Relaxed structures: Co3Ag2Cu2

The amount of Ni in Co3Ag2Cu2 was varied, by putting it in place of one Cu atom (site 2 of 2) in cells of 28 and 14 atoms. In each cell the atoms and the lattice relaxed.

Co3Ag2Cu2 (R3m), spin-polarized, relaxed in r2SCAN:
{"group": "R3m", "cell": {"a": 2.634, "c": 45.522}, "sites": [["Ag", "3a", 0, 0, 0.7129], ["Ag", "3a", 0, 0, 0.8588], ["Co", "3a", 0, 0, 0.141], ["Co", "3a", 0, 0, 0.2846], ["Co", "3a", 0, 0, 0.5768], ["Cu", "3a", 0, 0, 0.4301], ["Cu", "3a", 0, 0, 0.9958]]}

Ni substituting for Cu (site 2 of 2) in Co3Ag2Cu2 (R3m), 12.5% Ni, spin-polarized, relaxed in r2SCAN:
{"group": "R3m", "cell": {"a": 5.272, "c": 45.311}, "sites": [["Ag", "3a", 0, 0, 0.2124], ["Ag", "3a", 0, 0, 0.3579], ["Ag", "9b", 0, 0.5, 0.3588], ["Ag", "9b", 0.1669, 0.3338, 0.5467], ["Co", "3a", 0, 0, 0.0769], ["Co", "3a", 0, 0, 0.6409], ["Co", "3a", 0, 0, 0.7845], ["Co", "9b", 0.0011, 0.5006, 0.0768], ["Co", "9b", 0.0054, 0.5027, 0.6405], ["Co", "9b", 0.167, 0.334, 0.118], ["Cu", "3a", 0, 0, 0.4962], ["Cu", "9b", 0.0008, 0.5004, 0.4959], ["Cu", "9b", 0.0011, 0.5005, 0.93], ["Ni", "3a", 0, 0, 0.9313]]}

Ni substituting for Cu (site 2 of 2) in Co3Ag2Cu2 (R3m), 12.5% Ni, spin-polarized, relaxed in PBEsol:
{"group": "R3m", "cell": {"a": 5.226, "c": 44.653}, "sites": [["Ag", "3a", 0, 0, 0.1418], ["Ag", "3a", 0, 0, 0.2872], ["Ag", "9b", 0.0001, 0.5001, 0.1416], ["Ag", "9b", 0.0005, 0.5002, 0.2863], ["Co", "3a", 0, 0, 0.4237], ["Co", "3a", 0, 0, 0.7159], ["Co", "3a", 0, 0, 0.8585], ["Co", "9b", 0.0001, 0.5, 0.7159], ["Co", "9b", 0.1667, 0.3334, 0.7571], ["Co", "9b", 0.168, 0.336, 0.1925], ["Cu", "3a", 0, 0, 0.004], ["Cu", "9b", 0.1668, 0.3337, 0.9027], ["Cu", "9b", 0.167, 0.3339, 0.3375], ["Ni", "3a", 0, 0, 0.5683]]}

Ni substituting for Cu (site 2 of 2) in Co3Ag2Cu2 (R3m), 25% Ni, spin-polarized, relaxed in r2SCAN:
14
Lattice="2.6316 0 0 -1.3158 -2.279 0 0 -1.5194 -30.2072" pbc="T T T"
Cu 0 -1.519 -29.996
Co 0 -3.039 -27.971
Co 1.316 -2.279 -26.103
Ag 0 -1.519 -23.765
Co 0 -3.039 -21.434
Ni 1.316 -2.279 -19.524
Ag 0 -1.519 -17.239
Cu 1.316 -0.76 -14.954
Co 1.316 -2.279 -12.93
Co 0 -1.519 -11.061
Ag 1.316 -0.76 -8.719
Co 1.316 -2.279 -6.394
Cu 0 -1.519 -4.381
Ag 1.316 -0.76 -2.083

Ni substituting for Cu (site 2 of 2) in Co3Ag2Cu2 (R3m), 25% Ni, spin-polarized, relaxed in PBEsol:
14
Lattice="2.6111 0 0 -1.3056 -2.2613 0 0 -1.5075 -29.7462" pbc="T T T"
Cu 0 -1.508 -29.538
Co 0 -3.015 -27.523
Co 1.306 -2.261 -25.682
Ag 0 -1.508 -23.391
Co 0 -3.015 -21.108
Ni 1.306 -2.261 -19.253
Ag 0 -1.508 -16.995
Cu 1.306 -0.754 -14.725
Co 1.306 -2.261 -12.709
Co 0 -1.508 -10.868
Ag 1.306 -0.754 -8.578
Co 1.306 -2.261 -6.315
Cu 0 -1.508 -4.344
Ag 1.306 -0.754 -2.067
